Computed properties of BaPbMn2O6 (P-6m2)

This crystal was built from BaSrMn2O6 (P-6m2; itself made from BaMnO3 by substitution) by replacing Sr by Pb.

Structure relaxed by PBE in the program VASP. Also run on that structure: r2SCAN (VASP). Relaxed separately: the machine-learned potential PET-OMat-S.

Computing times, on virtual CPUs of a shared server
Method | k-points | One run
PBE (VASP) | 7×7×6 | 3.4 min on 2 CPUs
r2SCAN (VASP) | 7×7×6 | 3.6 min on 4 CPUs
PET-OMat-S | n/a | under 1 s on 1 CPU
One run is the wall time to compute the 10-atom cell from scratch, at fixed geometry with those k-points, plus any analysis of its bands, orbitals and charges, which differs between methods.

A machine-learned potential finds that this structure, once disturbed, distorts and gains at least 30 meV per atom. Spin-orbit coupling is left out of the properties listed below, though the crystal holds Pb. The formation energy's elemental references include antiferromagnetic fcc Mn. The spins were started parallel, and another order may lie lower.

Property | Method and value
Band gap (eV) | PBE gives 0.31, r2SCAN gives 1.26
Formation energy (eV/atom) | PBE gives −1.850
Spin moment per atom (μB) | PBE gives 0.60, r2SCAN gives 0.60
Volume per atom (Å³) | PBE gives 13.62, PET-OMat-S gives 13.91
Harmonic-mean electron mass (m_e) | PBE gives 0.928
Harmonic-mean hole mass (m_e) | PBE gives 2.46

In PBE the valence edge is mainly Mn d and O p; the conduction edge is mainly Mn d.

At 0 K, PET-OMat-S finds it unstable, with imaginary vibration at the zone centre (down to 64i cm⁻¹).

The crystal is hexagonal (P-6m2). Its primitive cell in POSCAR format:
BaPbMn2O6
1.0
5.6536 0 0
-2.8268 4.8962 0
0 0 4.9202
O Mn Pb Ba
6 2 1 1
Direct
0.8497 0.6993 0.5
0.1503 0.8497 0
0.6994 0.8497 0
0.3007 0.1503 0.5
0.1503 0.3006 0
0.8497 0.1503 0.5
0 0 0.2496
0 0 0.7504
0.3333 0.6667 0.5
0.6667 0.3333 0